Relaxed structures: Sr2SnO4

In Sr2SnO4, one Sn atom in 4 was replaced by Na, Pd or Hf. All runs used one cell of 28 atoms, in which the atoms and the lattice relaxed.

Na substituting for Sn in Sr2SnO4 (P42/ncm), 1 in 4, spin-polarized, relaxed in r2SCAN+D3(BJ)-ATM:
{"group": "C2/m", "cell": {"a": 8.151, "b": 8.279, "c": 12.522, "beta": 91.4}, "sites": [["Na", "2a", 0, 0, 0], ["O", "4g", 0, 0.2586, 0], ["O", "4h", 0, 0.2512, 0.5], ["O", "4i", 0.0512, 0, 0.1792], ["O", "4i", 0.0558, 0.5, 0.8358], ["O", "4i", 0.2419, 0.5, 0.0427], ["O", "4i", 0.2475, 0, 0.4769], ["O", "8j", 0.2451, 0.2874, 0.3376], ["Sn", "2b", 0, 0.5, 0], ["Sn", "4f", 0.25, 0.25, 0.5], ["Sr", "4i", 0.007, 0.5, 0.3531], ["Sr", "4i", 0.0221, 0, 0.6383], ["Sr", "8j", 0.2466, 0.2375, 0.1419]]}

Pd substituting for Sn in Sr2SnO4 (P42/ncm), 1 in 4, relaxed in r2SCAN:
{"group": "C2/m", "cell": {"a": 8.081, "b": 8.089, "c": 12.516, "beta": 90.05}, "sites": [["O", "4g", 0, 0.2465, 0], ["O", "4h", 0, 0.251, 0.5], ["O", "4i", 0.0277, 0.5, 0.8393], ["O", "4i", 0.0305, 0, 0.1615], ["O", "4i", 0.2461, 0, 0.9781], ["O", "4i", 0.2496, 0, 0.4776], ["O", "8j", 0.2497, 0.282, 0.3362], ["Pd", "2a", 0, 0, 0], ["Sn", "2b", 0, 0.5, 0], ["Sn", "4f", 0.25, 0.25, 0.5], ["Sr", "4i", 0.0101, 0, 0.649], ["Sr", "4i", 0.0102, 0.5, 0.3526], ["Sr", "8j", 0.2487, 0.241, 0.1437]]}

Pd substituting for Sn in Sr2SnO4 (P42/ncm), 1 in 4, relaxed in r2SCAN+D3(BJ)-ATM:
{"group": "C2/m", "cell": {"a": 8.057, "b": 8.063, "c": 12.492, "beta": 90.03}, "sites": [["O", "4g", 0, 0.2465, 0], ["O", "4h", 0, 0.2521, 0.5], ["O", "4i", 0.0268, 0.5, 0.839], ["O", "4i", 0.0292, 0, 0.1617], ["O", "4i", 0.2462, 0, 0.9788], ["O", "4i", 0.2486, 0, 0.4779], ["O", "8j", 0.2498, 0.2812, 0.3359], ["Pd", "2a", 0, 0, 0], ["Sn", "2b", 0, 0.5, 0], ["Sn", "4f", 0.25, 0.25, 0.5], ["Sr", "4i", 0.0096, 0.5, 0.3525], ["Sr", "4i", 0.0099, 0, 0.6492], ["Sr", "8j", 0.2488, 0.2415, 0.1437]]}

Hf substituting for Sn in Sr2SnO4 (P42/ncm), 1 in 4, relaxed in r2SCAN+D3(BJ)-ATM:
{"group": "C2/m", "cell": {"a": 8.154, "b": 8.147, "c": 12.515, "beta": 90.05}, "sites": [["Hf", "2d", 0, 0.5, 0.5], ["O", "4g", 0, 0.25, 0], ["O", "4h", 0, 0.2495, 0.5], ["O", "4i", 0.0369, 0, 0.6634], ["O", "4i", 0.04, 0.5, 0.3353], ["O", "4i", 0.2495, 0, 0.975], ["O", "4i", 0.2496, 0, 0.476], ["O", "8j", 0.2498, 0.2867, 0.8376], ["Sn", "2c", 0, 0, 0.5], ["Sn", "4e", 0.25, 0.25, 0], ["Sr", "4i", 0.011, 0.5, 0.8541], ["Sr", "4i", 0.0115, 0, 0.1465], ["Sr", "8j", 0.2497, 0.2623, 0.3514]]}
